Relaxed structures: CaHfFe4

In CaHfFe4, the spins of the Fe atoms were started parallel, alternating in sign from one plane of Fe to the next, or absent. The atoms, the lattice and the sizes of the moments relaxed in each state.

CaHfFe4 (P-6m2), spins ferromagnetic, relaxed in PBE (Quantum ESPRESSO):
{"group": "P-6m2", "cell": {"a": 5.051, "c": 8.213}, "sites": [["Ca", "2g", 0, 0, 0.3145], ["Fe", "2h", "1/3", "2/3", 0.2489], ["Fe", "3j", 0.1664, 0.3329, 0], ["Fe", "3k", 0.5013, 0.0025, 0.5], ["Hf", "2i", "2/3", "1/3", 0.1845]]}

CaHfFe4 (P-6m2), no spin, relaxed in PBE (Quantum ESPRESSO) (doubtful):
{"group": "P-6m2", "cell": {"a": 4.891, "c": 8.179}, "sites": [["Ca", "2g", 0, 0, 0.3177], ["Fe", "2h", "1/3", "2/3", 0.2479], ["Fe", "3j", 0.1636, 0.3273, 0], ["Fe", "3k", 0.5039, 0.0078, 0.5], ["Hf", "2i", "2/3", "1/3", 0.185]]}
